Relaxed structures: Mo3Sn

In Mo3Sn, one Sn atom in 8 was replaced by Al, In or Pb. All runs used one cell of 32 atoms, in which the atoms and the lattice relaxed.

Al substituting for Sn in Mo3Sn (Pm-3n), 1 in 8, relaxed in r2SCAN:
{"group": "Im-3", "cell": {"a": 10.152}, "sites": [["Al", "2a", 0, 0, 0], ["Mo", "24g", 0, 0.1228, 0.245], ["Mo", "24g", 0, 0.3749, 0.2494], ["Sn", "6b", 0, 0, 0.5], ["Sn", "8c", 0.25, 0.25, 0.25]]}

Al substituting for Sn in Mo3Sn (Pm-3n), 1 in 8, relaxed in PBEsol:
{"group": "Im-3", "cell": {"a": 10.093}, "sites": [["Al", "2a", 0, 0, 0], ["Mo", "24g", 0, 0.1229, 0.245], ["Mo", "24g", 0, 0.3748, 0.2494], ["Sn", "6b", 0, 0, 0.5], ["Sn", "8c", 0.25, 0.25, 0.25]]}

Al substituting for Sn in Mo3Sn (Pm-3n), 1 in 8, relaxed in HSE06:
{"group": "Im-3", "cell": {"a": 10.097}, "sites": [["Al", "2a", 0, 0, 0], ["Mo", "24g", 0, 0.1227, 0.245], ["Mo", "24g", 0, 0.375, 0.2494], ["Sn", "6b", 0, 0, 0.5], ["Sn", "8c", 0.25, 0.25, 0.25]]}

In substituting for Sn in Mo3Sn (Pm-3n), 1 in 8, relaxed in r2SCAN:
{"group": "Im-3", "cell": {"a": 10.185}, "sites": [["In", "2a", 0, 0, 0], ["Mo", "24g", 0, 0.1251, 0.2499], ["Mo", "24g", 0, 0.3749, 0.25], ["Sn", "6b", 0, 0, 0.5], ["Sn", "8c", 0.25, 0.25, 0.25]]}

In substituting for Sn in Mo3Sn (Pm-3n), 1 in 8, relaxed in PBEsol:
{"group": "Im-3", "cell": {"a": 10.125}, "sites": [["In", "2a", 0, 0, 0], ["Mo", "24g", 0, 0.125, 0.2499], ["Mo", "24g", 0, 0.3749, 0.2499], ["Sn", "6b", 0, 0, 0.5], ["Sn", "8c", 0.25, 0.25, 0.25]]}

In substituting for Sn in Mo3Sn (Pm-3n), 1 in 8, relaxed in HSE06:
{"group": "Im-3", "cell": {"a": 10.13}, "sites": [["In", "2a", 0, 0, 0], ["Mo", "24g", 0, 0.1252, 0.25], ["Mo", "24g", 0, 0.3748, 0.25], ["Sn", "6b", 0, 0, 0.5], ["Sn", "8c", 0.25, 0.25, 0.25]]}

Pb substituting for Sn in Mo3Sn (Pm-3n), 1 in 8, relaxed in r2SCAN:
{"group": "Im-3", "cell": {"a": 10.202}, "sites": [["Mo", "24g", 0, 0.126, 0.2522], ["Mo", "24g", 0, 0.3751, 0.2503], ["Pb", "2a", 0, 0, 0], ["Sn", "6b", 0, 0, 0.5], ["Sn", "8c", 0.25, 0.25, 0.25]]}

Pb substituting for Sn in Mo3Sn (Pm-3n), 1 in 8, relaxed in PBEsol:
{"group": "Im-3", "cell": {"a": 10.141}, "sites": [["Mo", "24g", 0, 0.1259, 0.2522], ["Mo", "24g", 0, 0.3751, 0.2503], ["Pb", "2a", 0, 0, 0], ["Sn", "6b", 0, 0, 0.5], ["Sn", "8c", 0.25, 0.25, 0.25]]}

Pb substituting for Sn in Mo3Sn (Pm-3n), 1 in 8, relaxed in HSE06:
{"group": "Im-3", "cell": {"a": 10.147}, "sites": [["Mo", "24g", 0, 0.1259, 0.252], ["Mo", "24g", 0, 0.3751, 0.2503], ["Pb", "2a", 0, 0, 0], ["Sn", "6b", 0, 0, 0.5], ["Sn", "8c", 0.25, 0.25, 0.25]]}
